Relaxed structures: SrCaHfAlO6

Biaxial strain was applied to SrCaHfAlO6 in the (001) plane. Positive strain is tensile. The atoms and the rest of the lattice relaxed, so that the only stress is the imposed one.

SrCaHfAlO6 (F-43m), unstable to distortion according to a learned potential, relaxed in PBE (Quantum ESPRESSO):
{"group": "F-43m", "cell": {"a": 7.901}, "sites": [["Al", "4a", 0, 0, 0], ["Ca", "4c", 0.25, 0.25, 0.25], ["Hf", "4b", 0, 0, 0.5], ["O", "24f", 0, 0, 0.2398], ["Sr", "4d", 0.25, 0.25, 0.75]]}

SrCaHfAlO6 (F-43m), -1.5% biaxial strain in the (001) plane, relaxed in PBE (Quantum ESPRESSO):
{"group": "I-4m2", "cell": {"a": 5.503, "c": 7.98}, "sites": [["Al", "2a", 0, 0, 0], ["Ca", "2c", 0, 0.5, 0.25], ["Hf", "2b", 0, 0, 0.5], ["O", "4e", 0, 0, 0.241], ["O", "8g", 0.2388, 0.2388, 0], ["Sr", "2d", 0, 0.5, 0.75]]}

SrCaHfAlO6 (F-43m), -3% biaxial strain in the (001) plane, relaxed in PBE (Quantum ESPRESSO):
{"group": "I-4m2", "cell": {"a": 5.419, "c": 8.073}, "sites": [["Al", "2a", 0, 0, 0], ["Ca", "2c", 0, 0.5, 0.25], ["Hf", "2b", 0, 0, 0.5], ["O", "4e", 0, 0, 0.2424], ["O", "8g", 0.2378, 0.2378, 0], ["Sr", "2d", 0, 0.5, 0.75]]}

SrCaHfAlO6 (F-43m), -4.5% biaxial strain in the (001) plane, relaxed in PBE (Quantum ESPRESSO):
{"group": "I-4m2", "cell": {"a": 5.335, "c": 8.185}, "sites": [["Al", "2a", 0, 0, 0], ["Ca", "2c", 0, 0.5, 0.25], ["Hf", "2b", 0, 0, 0.5], ["O", "4e", 0, 0, 0.2442], ["O", "8g", 0.2369, 0.2369, 0], ["Sr", "2d", 0, 0.5, 0.75]]}

SrCaHfAlO6 (F-43m), -4.5% biaxial strain in the (001) plane, other dimensions held, relaxed in PBE (Quantum ESPRESSO):
{"group": "I-4m2", "cell": {"a": 5.335, "c": 7.901}, "sites": [["Al", "2a", 0, 0, 0], ["Ca", "2c", 0, 0.5, 0.25], ["Hf", "2b", 0, 0, 0.5], ["O", "4e", 0, 0, 0.2409], ["O", "8g", 0.2374, 0.2374, 0], ["Sr", "2d", 0, 0.5, 0.75]]}
